Relaxed structures: YScAl2N4

In YScAl2N4, one Y atom in 4 was replaced by Sr, Zr or Pb. All runs used one cell of 32 atoms, in which the atoms and the lattice relaxed.

YScAl2N4 (R3m), relaxed in r2SCAN:
{"group": "R3m", "cell": {"a": 3.108, "c": 30.422}, "sites": [["Al", "3a", 0, 0, 0.2451], ["Al", "3a", 0, 0, 0.5024], ["N", "3a", 0, 0, 0.1321], ["N", "3a", 0, 0, 0.3793], ["N", "3a", 0, 0, 0.6147], ["N", "3a", 0, 0, 0.8735], ["Sc", "3a", 0, 0, 0.7559], ["Y", "3a", 0, 0, 0.997]]}

YScAl2N4 (R3m), relaxed in r2SCAN+rVV10:
{"group": "R3m", "cell": {"a": 3.103, "c": 30.375}, "sites": [["Al", "3a", 0, 0, 0.2451], ["Al", "3a", 0, 0, 0.5024], ["N", "3a", 0, 0, 0.1321], ["N", "3a", 0, 0, 0.3793], ["N", "3a", 0, 0, 0.6147], ["N", "3a", 0, 0, 0.8735], ["Sc", "3a", 0, 0, 0.7559], ["Y", "3a", 0, 0, 0.997]]}

Sr substituting for Y in YScAl2N4 (R3m), 1 in 4, relaxed in r2SCAN:
{"group": "R3m", "cell": {"a": 6.224, "c": 30.664}, "sites": [["Al", "3a", 0, 0, 0.2456], ["Al", "3a", 0, 0, 0.5024], ["Al", "9b", 0.1669, 0.3338, 0.5781], ["Al", "9b", 0.1671, 0.3341, 0.8359], ["N", "3a", 0, 0, 0.1324], ["N", "3a", 0, 0, 0.3789], ["N", "3a", 0, 0, 0.6148], ["N", "3a", 0, 0, 0.8731], ["N", "9b", 0.0017, 0.5008, 0.1328], ["N", "9b", 0.0097, 0.5048, 0.3818], ["N", "9b", 0.1681, 0.3362, 0.2059], ["N", "9b", 0.1722, 0.3445, 0.9456], ["Sc", "3a", 0, 0, 0.7565], ["Sc", "9b", 0.0009, 0.5004, 0.756], ["Sr", "3a", 0, 0, 0.9962], ["Y", "9b", 0.1669, 0.3338, 0.3306]]}

Sr substituting for Y in YScAl2N4 (R3m), 1 in 4, relaxed in PBEsol:
{"group": "R3m", "cell": {"a": 6.209, "c": 30.512}, "sites": [["Al", "3a", 0, 0, 0.2456], ["Al", "3a", 0, 0, 0.5022], ["Al", "9b", 0.1668, 0.3336, 0.5784], ["Al", "9b", 0.167, 0.334, 0.8357], ["N", "3a", 0, 0, 0.1321], ["N", "3a", 0, 0, 0.379], ["N", "3a", 0, 0, 0.6151], ["N", "3a", 0, 0, 0.8731], ["N", "9b", 0.0016, 0.5008, 0.1324], ["N", "9b", 0.0096, 0.5048, 0.3817], ["N", "9b", 0.168, 0.3361, 0.206], ["N", "9b", 0.1722, 0.3444, 0.946], ["Sc", "3a", 0, 0, 0.7564], ["Sc", "9b", 0.0008, 0.5004, 0.7559], ["Sr", "3a", 0, 0, 0.9962], ["Y", "9b", 0.1669, 0.3338, 0.3307]]}

Sr substituting for Y in YScAl2N4 (R3m), 1 in 4, relaxed in r2SCAN+rVV10:
{"group": "R3m", "cell": {"a": 6.213, "c": 30.615}, "sites": [["Al", "3a", 0, 0, 0.2455], ["Al", "3a", 0, 0, 0.5024], ["Al", "9b", 0.1669, 0.3339, 0.5781], ["Al", "9b", 0.1671, 0.3341, 0.8359], ["N", "3a", 0, 0, 0.1324], ["N", "3a", 0, 0, 0.3789], ["N", "3a", 0, 0, 0.6148], ["N", "3a", 0, 0, 0.8731], ["N", "9b", 0.0017, 0.5008, 0.1328], ["N", "9b", 0.0096, 0.5048, 0.3818], ["N", "9b", 0.168, 0.336, 0.206], ["N", "9b", 0.1722, 0.3444, 0.9456], ["Sc", "3a", 0, 0, 0.7565], ["Sc", "9b", 0.0008, 0.5004, 0.756], ["Sr", "3a", 0, 0, 0.9962], ["Y", "9b", 0.1669, 0.3338, 0.3306]]}

Zr substituting for Y in YScAl2N4 (R3m), 1 in 4, relaxed in r2SCAN:
{"group": "R3m", "cell": {"a": 6.182, "c": 30.326}, "sites": [["Al", "3a", 0, 0, 0.2438], ["Al", "3a", 0, 0, 0.5025], ["Al", "9b", 0.0007, 0.5003, 0.5021], ["Al", "9b", 0.1677, 0.3355, 0.579], ["N", "3a", 0, 0, 0.1322], ["N", "3a", 0, 0, 0.3798], ["N", "3a", 0, 0, 0.6141], ["N", "3a", 0, 0, 0.8737], ["N", "9b", 0.0028, 0.5014, 0.8741], ["N", "9b", 0.0117, 0.5059, 0.6159], ["N", "9b", 0.1673, 0.3347, 0.4655], ["N", "9b", 0.1713, 0.3425, 0.7112], ["Sc", "3a", 0, 0, 0.7549], ["Sc", "9b", 0.1671, 0.3342, 0.0887], ["Y", "9b", 0.0008, 0.5004, 0.9966], ["Zr", "3a", 0, 0, 0.9995]]}

Zr substituting for Y in YScAl2N4 (R3m), 1 in 4, relaxed in PBEsol:
{"group": "R3m", "cell": {"a": 6.165, "c": 30.19}, "sites": [["Al", "3a", 0, 0, 0.2443], ["Al", "3a", 0, 0, 0.5023], ["Al", "9b", 0.0005, 0.5002, 0.5019], ["Al", "9b", 0.1675, 0.3351, 0.5791], ["N", "3a", 0, 0, 0.1319], ["N", "3a", 0, 0, 0.3798], ["N", "3a", 0, 0, 0.6144], ["N", "3a", 0, 0, 0.8737], ["N", "9b", 0.0025, 0.5013, 0.8741], ["N", "9b", 0.0116, 0.5058, 0.6162], ["N", "9b", 0.1673, 0.3346, 0.4652], ["N", "9b", 0.1713, 0.3425, 0.7113], ["Sc", "3a", 0, 0, 0.7548], ["Sc", "9b", 0.167, 0.3341, 0.0886], ["Y", "9b", 0.0007, 0.5004, 0.9968], ["Zr", "3a", 0, 0, 0.9995]]}

Zr substituting for Y in YScAl2N4 (R3m), 1 in 4, relaxed in r2SCAN+rVV10:
{"group": "R3m", "cell": {"a": 6.171, "c": 30.279}, "sites": [["Al", "3a", 0, 0, 0.2439], ["Al", "3a", 0, 0, 0.5025], ["Al", "9b", 0.0007, 0.5003, 0.5021], ["Al", "9b", 0.1676, 0.3353, 0.5789], ["N", "3a", 0, 0, 0.1322], ["N", "3a", 0, 0, 0.3799], ["N", "3a", 0, 0, 0.614], ["N", "3a", 0, 0, 0.8737], ["N", "9b", 0.0027, 0.5013, 0.8741], ["N", "9b", 0.0116, 0.5058, 0.6159], ["N", "9b", 0.1673, 0.3346, 0.4655], ["N", "9b", 0.1712, 0.3424, 0.7113], ["Sc", "3a", 0, 0, 0.7549], ["Sc", "9b", 0.1671, 0.3341, 0.0887], ["Y", "9b", 0.0008, 0.5004, 0.9967], ["Zr", "3a", 0, 0, 0.9994]]}

Pb substituting for Y in YScAl2N4 (R3m), 1 in 4, spin-polarized, relaxed in r2SCAN:
{"group": "R3m", "cell": {"a": 6.196, "c": 30.741}, "sites": [["Al", "3a", 0, 0, 0.2435], ["Al", "3a", 0, 0, 0.5026], ["Al", "9b", 0.0013, 0.5006, 0.5023], ["Al", "9b", 0.168, 0.336, 0.578], ["N", "3a", 0, 0, 0.132], ["N", "3a", 0, 0, 0.3784], ["N", "3a", 0, 0, 0.615], ["N", "3a", 0, 0, 0.8728], ["N", "9b", 0.0012, 0.5006, 0.1326], ["N", "9b", 0.0091, 0.5045, 0.3817], ["N", "9b", 0.1668, 0.3336, 0.2064], ["N", "9b", 0.1689, 0.3378, 0.9456], ["Pb", "3a", 0, 0, 0.9999], ["Sc", "3a", 0, 0, 0.7564], ["Sc", "9b", 0.167, 0.334, 0.0899], ["Y", "9b", 0.0001, 0.5, 0.9967]]}

Pb substituting for Y in YScAl2N4 (R3m), 1 in 4, spin-polarized, relaxed in PBEsol:
{"group": "R3m", "cell": {"a": 6.178, "c": 30.619}, "sites": [["Al", "3a", 0, 0, 0.2436], ["Al", "3a", 0, 0, 0.5023], ["Al", "9b", 0.0015, 0.5008, 0.5021], ["Al", "9b", 0.1675, 0.335, 0.5782], ["N", "3a", 0, 0, 0.1318], ["N", "3a", 0, 0, 0.3785], ["N", "3a", 0, 0, 0.6152], ["N", "3a", 0, 0, 0.8729], ["N", "9b", 0.0011, 0.5005, 0.1323], ["N", "9b", 0.0085, 0.5043, 0.3817], ["N", "9b", 0.1669, 0.3338, 0.2065], ["N", "9b", 0.169, 0.3379, 0.946], ["Pb", "3a", 0, 0, 0.9995], ["Sc", "3a", 0, 0, 0.7561], ["Sc", "9b", 0.167, 0.334, 0.0897], ["Y", "9b", 0, 0.5, 0.9969]]}

Pb substituting for Y in YScAl2N4 (R3m), 1 in 4, spin-polarized, relaxed in r2SCAN+rVV10:
{"group": "R3m", "cell": {"a": 6.185, "c": 30.694}, "sites": [["Al", "3a", 0, 0, 0.2435], ["Al", "3a", 0, 0, 0.5026], ["Al", "9b", 0.0012, 0.5006, 0.5023], ["Al", "9b", 0.1679, 0.3359, 0.578], ["N", "3a", 0, 0, 0.132], ["N", "3a", 0, 0, 0.3785], ["N", "3a", 0, 0, 0.615], ["N", "3a", 0, 0, 0.8729], ["N", "9b", 0.0012, 0.5006, 0.1326], ["N", "9b", 0.009, 0.5045, 0.3817], ["N", "9b", 0.1668, 0.3336, 0.2064], ["N", "9b", 0.1689, 0.3378, 0.9456], ["Pb", "3a", 0, 0, 0.9998], ["Sc", "3a", 0, 0, 0.7564], ["Sc", "9b", 0.167, 0.334, 0.0898], ["Y", "9b", 0, 0.5, 0.9967]]}
